Relaxed structures: Hg2Zn3Te5

One point defect at a time was put into Hg2Zn3Te5: Hg-on-Te antisite (site 3 of 5); Te interstitial. The perfect cell has 30 atoms. Its lattice was held, and the atoms relaxed.

A neutral Hg-on-Te antisite (site 3 of 5) in Hg2Zn3Te5 (Cm), 30-atom cell, relaxed in r2SCAN:
30
Lattice="-6.6692 3.8505 0.0001 0.0002 7.7013 0 0.0002 2.567 -18.2444" pbc="T T T"
Te -4.46 5.127 -17.428
Te -2.223 8.934 -17.444
Te -6.658 8.979 -17.429
Hg -2.224 3.812 -16.398
Hg -4.452 7.688 -16.283
Hg -6.666 11.538 -16.276
Te -2.226 3.712 -13.556
Te -4.431 7.586 -13.448
Te -0.023 7.585 -13.442
Zn -2.23 6.218 -12.755
Zn -0.014 2.471 -12.675
Zn -4.438 10.17 -12.675
Te -0.044 2.606 -10.039
Hg -2.22 6.529 -9.995
Te -4.395 10.301 -10.039
Zn -4.51 5.16 -9.306
Zn -6.598 9.014 -9.294
Zn -2.216 9.014 -9.137
Te -4.414 5.215 -6.67
Te -0.028 5.215 -6.662
Te -2.221 9.091 -6.534
Hg -4.46 7.762 -5.494
Hg -6.65 11.616 -5.495
Hg -2.224 3.971 -5.408
Te -4.452 7.721 -2.667
Te -6.662 11.573 -2.667
Te -2.223 3.871 -2.612
Zn -6.655 6.429 -1.835
Zn -2.222 6.444 -1.849
Zn -4.461 10.279 -1.834

A neutral Hg-on-Te antisite (site 3 of 5) in Hg2Zn3Te5 (Cm), 30-atom cell, relaxed in PBEsol (doubtful: it relaxed to a cell whose proportions differ from the given one's by over 8%):
30
Lattice="-6.6185 3.8212 -0.0001 -0.0004 7.6416 -0.0001 -0.0004 2.5473 -18.0627" pbc="T T T"
Te -4.414 5.096 -17.254
Te -0.001 5.097 -17.254
Te -2.207 8.874 -17.265
Hg -2.208 3.787 -16.21
Hg -4.426 7.64 -16.135
Hg -6.609 11.461 -16.131
Te -2.208 3.726 -13.402
Te -4.403 7.565 -13.33
Te -0.015 7.564 -13.326
Zn -0.009 2.481 -12.558
Zn -2.21 6.235 -12.626
Zn -4.408 10.122 -12.558
Te -0.038 2.58 -9.936
Hg -2.204 6.436 -9.904
Te -4.371 10.219 -9.936
Zn -4.463 5.124 -9.195
Zn -6.564 8.947 -9.19
Zn -2.203 8.948 -9.073
Te -4.392 5.14 -6.581
Te -0.018 5.14 -6.577
Te -2.206 8.98 -6.487
Hg -2.207 3.905 -5.368
Hg -4.417 7.669 -5.43
Hg -6.612 11.491 -5.43
Te -2.206 3.834 -2.591
Te -4.418 7.655 -2.633
Te -6.613 11.477 -2.634
Zn -6.608 6.375 -1.821
Zn -2.206 6.389 -1.832
Zn -4.424 10.195 -1.82

A neutral Te interstitial in Hg2Zn3Te5 (Cm), 30-atom cell, relaxed in r2SCAN:
31
Lattice="-6.6692 3.8505 0.0001 0.0002 7.7013 0 0.0002 2.567 -18.2444" pbc="T T T"
Te -6.48 9.141 -17.651
Te -2.19 8.854 -17.549
Te -4.522 5.191 -17.405
Hg -2.112 3.857 -17.14
Hg -4.426 7.781 -16.218
Hg -0.019 7.678 -16.117
Te -1.029 3.908 -14.359
Te -3.594 4.435 -13.689
Te -0.346 7.59 -13.351
Te -4.48 7.923 -13.409
Zn -6.597 6.261 -12.617
Zn -2.553 6.472 -12.437
Zn -4.838 10.266 -12.434
Te -0.103 2.583 -10.015
Te -2.345 6.408 -9.865
Te -4.572 10.271 -9.86
Zn -2.307 8.991 -9.19
Zn -4.591 5.143 -9.117
Zn -0.105 5.119 -9.125
Te -2.243 8.998 -6.582
Te -0.11 5.106 -6.516
Te -4.555 5.151 -6.51
Hg -4.475 7.759 -5.518
Hg -2.357 3.827 -5.445
Hg -0.074 7.661 -5.422
Te -2.267 3.844 -2.669
Te -4.41 7.787 -2.724
Te -0.038 7.744 -2.644
Zn -6.617 6.51 -2.015
Zn -2.257 6.398 -1.925
Zn -4.512 10.321 -1.797

A neutral Te interstitial in Hg2Zn3Te5 (Cm), 30-atom cell, relaxed in PBEsol:
31
Lattice="-6.6185 3.8212 -0.0001 -0.0004 7.6416 -0.0001 -0.0004 2.5473 -18.0627" pbc="T T T"
Te -6.431 9.116 -17.461
Te -2.19 8.84 -17.335
Te -4.48 5.176 -17.24
Hg -2.077 3.879 -16.893
Hg -4.425 7.733 -16.082
Hg -0.017 7.681 -15.985
Te -0.995 4.001 -14.114
Te -3.672 4.349 -13.661
Te -4.454 7.825 -13.293
Te -0.373 7.546 -13.237
Zn -6.524 6.197 -12.479
Zn -2.537 6.302 -12.36
Zn -4.834 10.158 -12.306
Te -0.075 2.528 -9.897
Te -2.309 6.31 -9.799
Te -4.52 10.162 -9.76
Zn -2.271 8.879 -9.126
Zn -0.089 5.045 -9.033
Zn -4.532 5.071 -9.021
Te -2.23 8.916 -6.53
Te -4.505 5.092 -6.435
Te -0.1 5.062 -6.444
Hg -4.438 7.68 -5.462
Hg -2.318 3.782 -5.384
Hg -0.082 7.607 -5.375
Te -4.38 7.748 -2.691
Te -2.25 3.847 -2.626
Te -0.044 7.708 -2.614
Zn -6.575 6.479 -1.995
Zn -2.242 6.388 -1.884
Zn -4.479 10.265 -1.797
